Relaxed structures: Ru2NiAl3

A uniaxial stress strained Ru2NiAl3 along [001]. Positive strain is tensile. The atoms and the rest of the lattice relaxed, so that the only stress is the imposed one.

Ru2NiAl3 (P4/mmm), relaxed in AM05 (VASP):
{"group": "P4/mmm", "cell": {"a": 2.967, "c": 8.679}, "sites": [["Al", "1d", 0.5, 0.5, 0.5], ["Al", "2h", 0.5, 0.5, 0.164], ["Ni", "1a", 0, 0, 0], ["Ru", "2g", 0, 0, 0.3261]]}

Ru2NiAl3 (P4/mmm), relaxed in MS-B86bl (VASP):
{"group": "P4/mmm", "cell": {"a": 2.985, "c": 8.699}, "sites": [["Al", "1d", 0.5, 0.5, 0.5], ["Al", "2h", 0.5, 0.5, 0.1647], ["Ni", "1a", 0, 0, 0], ["Ru", "2g", 0, 0, 0.3259]]}

Ru2NiAl3 (P4/mmm), -1.6% uniaxial strain along [001], relaxed in r2SCAN (VASP):
{"group": "P4/mmm", "cell": {"a": 2.991, "c": 8.542}, "sites": [["Al", "1d", 0.5, 0.5, 0.5], ["Al", "2h", 0.5, 0.5, 0.1648], ["Ni", "1a", 0, 0, 0], ["Ru", "2g", 0, 0, 0.3255]]}

Ru2NiAl3 (P4/mmm), -1.6% uniaxial strain along [001], relaxed in PBEsol (Quantum ESPRESSO):
{"group": "P4/mmm", "cell": {"a": 2.984, "c": 8.537}, "sites": [["Al", "1d", 0.5, 0.5, 0.5], ["Al", "2h", 0.5, 0.5, 0.1643], ["Ni", "1a", 0, 0, 0], ["Ru", "2g", 0, 0, 0.3258]]}

Ru2NiAl3 (P4/mmm), -1.6% uniaxial strain along [001], relaxed in AM05 (VASP):
{"group": "P4/mmm", "cell": {"a": 2.982, "c": 8.54}, "sites": [["Al", "1d", 0.5, 0.5, 0.5], ["Al", "2h", 0.5, 0.5, 0.1641], ["Ni", "1a", 0, 0, 0], ["Ru", "2g", 0, 0, 0.326]]}

Ru2NiAl3 (P4/mmm), -1.6% uniaxial strain along [001], relaxed in MS-B86bl (VASP):
{"group": "P4/mmm", "cell": {"a": 3.0, "c": 8.56}, "sites": [["Al", "1d", 0.5, 0.5, 0.5], ["Al", "2h", 0.5, 0.5, 0.1648], ["Ni", "1a", 0, 0, 0], ["Ru", "2g", 0, 0, 0.3257]]}

Ru2NiAl3 (P4/mmm), -0.8% uniaxial strain along [001], relaxed in r2SCAN (VASP):
{"group": "P4/mmm", "cell": {"a": 2.984, "c": 8.612}, "sites": [["Al", "1d", 0.5, 0.5, 0.5], ["Al", "2h", 0.5, 0.5, 0.1646], ["Ni", "1a", 0, 0, 0], ["Ru", "2g", 0, 0, 0.3256]]}

Ru2NiAl3 (P4/mmm), -0.8% uniaxial strain along [001], relaxed in PBEsol (Quantum ESPRESSO):
{"group": "P4/mmm", "cell": {"a": 2.976, "c": 8.607}, "sites": [["Al", "1d", 0.5, 0.5, 0.5], ["Al", "2h", 0.5, 0.5, 0.1642], ["Ni", "1a", 0, 0, 0], ["Ru", "2g", 0, 0, 0.3258]]}

Ru2NiAl3 (P4/mmm), -0.8% uniaxial strain along [001], relaxed in AM05 (VASP):
{"group": "P4/mmm", "cell": {"a": 2.975, "c": 8.609}, "sites": [["Al", "1d", 0.5, 0.5, 0.5], ["Al", "2h", 0.5, 0.5, 0.1641], ["Ni", "1a", 0, 0, 0], ["Ru", "2g", 0, 0, 0.326]]}

Ru2NiAl3 (P4/mmm), -0.8% uniaxial strain along [001], relaxed in MS-B86bl (VASP):
{"group": "P4/mmm", "cell": {"a": 2.992, "c": 8.63}, "sites": [["Al", "1d", 0.5, 0.5, 0.5], ["Al", "2h", 0.5, 0.5, 0.1647], ["Ni", "1a", 0, 0, 0], ["Ru", "2g", 0, 0, 0.3258]]}

Ru2NiAl3 (P4/mmm), +0.8% uniaxial strain along [001], relaxed in r2SCAN (VASP):
{"group": "P4/mmm", "cell": {"a": 2.969, "c": 8.751}, "sites": [["Al", "1d", 0.5, 0.5, 0.5], ["Al", "2h", 0.5, 0.5, 0.1644], ["Ni", "1a", 0, 0, 0], ["Ru", "2g", 0, 0, 0.3258]]}

Ru2NiAl3 (P4/mmm), +0.8% uniaxial strain along [001], relaxed in PBEsol (Quantum ESPRESSO):
{"group": "P4/mmm", "cell": {"a": 2.962, "c": 8.745}, "sites": [["Al", "1d", 0.5, 0.5, 0.5], ["Al", "2h", 0.5, 0.5, 0.1641], ["Ni", "1a", 0, 0, 0], ["Ru", "2g", 0, 0, 0.326]]}

Ru2NiAl3 (P4/mmm), +0.8% uniaxial strain along [001], relaxed in AM05 (VASP):
{"group": "P4/mmm", "cell": {"a": 2.96, "c": 8.748}, "sites": [["Al", "1d", 0.5, 0.5, 0.5], ["Al", "2h", 0.5, 0.5, 0.164], ["Ni", "1a", 0, 0, 0], ["Ru", "2g", 0, 0, 0.3262]]}

Ru2NiAl3 (P4/mmm), +0.8% uniaxial strain along [001], relaxed in MS-B86bl (VASP):
{"group": "P4/mmm", "cell": {"a": 2.978, "c": 8.769}, "sites": [["Al", "1d", 0.5, 0.5, 0.5], ["Al", "2h", 0.5, 0.5, 0.1646], ["Ni", "1a", 0, 0, 0], ["Ru", "2g", 0, 0, 0.326]]}

Ru2NiAl3 (P4/mmm), +1.6% uniaxial strain along [001], relaxed in r2SCAN (VASP):
{"group": "P4/mmm", "cell": {"a": 2.963, "c": 8.82}, "sites": [["Al", "1d", 0.5, 0.5, 0.5], ["Al", "2h", 0.5, 0.5, 0.1644], ["Ni", "1a", 0, 0, 0], ["Ru", "2g", 0, 0, 0.3259]]}

Ru2NiAl3 (P4/mmm), +1.6% uniaxial strain along [001], relaxed in PBEsol (Quantum ESPRESSO):
{"group": "P4/mmm", "cell": {"a": 2.955, "c": 8.815}, "sites": [["Al", "1d", 0.5, 0.5, 0.5], ["Al", "2h", 0.5, 0.5, 0.1641], ["Ni", "1a", 0, 0, 0], ["Ru", "2g", 0, 0, 0.3261]]}

Ru2NiAl3 (P4/mmm), +1.6% uniaxial strain along [001], relaxed in AM05 (VASP):
{"group": "P4/mmm", "cell": {"a": 2.953, "c": 8.818}, "sites": [["Al", "1d", 0.5, 0.5, 0.5], ["Al", "2h", 0.5, 0.5, 0.1639], ["Ni", "1a", 0, 0, 0], ["Ru", "2g", 0, 0, 0.3263]]}

Ru2NiAl3 (P4/mmm), +1.6% uniaxial strain along [001], relaxed in MS-B86bl (VASP):
{"group": "P4/mmm", "cell": {"a": 2.972, "c": 8.839}, "sites": [["Al", "1d", 0.5, 0.5, 0.5], ["Al", "2h", 0.5, 0.5, 0.1646], ["Ni", "1a", 0, 0, 0], ["Ru", "2g", 0, 0, 0.3261]]}

Ru2NiAl3 (P4/mmm), +1.6% uniaxial strain along [001], other dimensions held, relaxed in r2SCAN (VASP):
{"group": "P4/mmm", "cell": {"a": 2.976, "c": 8.82}, "sites": [["Al", "1d", 0.5, 0.5, 0.5], ["Al", "2h", 0.5, 0.5, 0.1648], ["Ni", "1a", 0, 0, 0], ["Ru", "2g", 0, 0, 0.3259]]}

Ru2NiAl3 (P4/mmm), +1.6% uniaxial strain along [001], other dimensions held, relaxed in PBEsol (Quantum ESPRESSO):
{"group": "P4/mmm", "cell": {"a": 2.969, "c": 8.815}, "sites": [["Al", "1d", 0.5, 0.5, 0.5], ["Al", "2h", 0.5, 0.5, 0.1645], ["Ni", "1a", 0, 0, 0], ["Ru", "2g", 0, 0, 0.3261]]}

Ru2NiAl3 (P4/mmm), +1.6% uniaxial strain along [001], other dimensions held, relaxed in AM05 (VASP):
{"group": "P4/mmm", "cell": {"a": 2.967, "c": 8.818}, "sites": [["Al", "1d", 0.5, 0.5, 0.5], ["Al", "2h", 0.5, 0.5, 0.1644], ["Ni", "1a", 0, 0, 0], ["Ru", "2g", 0, 0, 0.3263]]}

Ru2NiAl3 (P4/mmm), +1.6% uniaxial strain along [001], other dimensions held, relaxed in MS-B86bl (VASP):
{"group": "P4/mmm", "cell": {"a": 2.985, "c": 8.839}, "sites": [["Al", "1d", 0.5, 0.5, 0.5], ["Al", "2h", 0.5, 0.5, 0.165], ["Ni", "1a", 0, 0, 0], ["Ru", "2g", 0, 0, 0.3261]]}
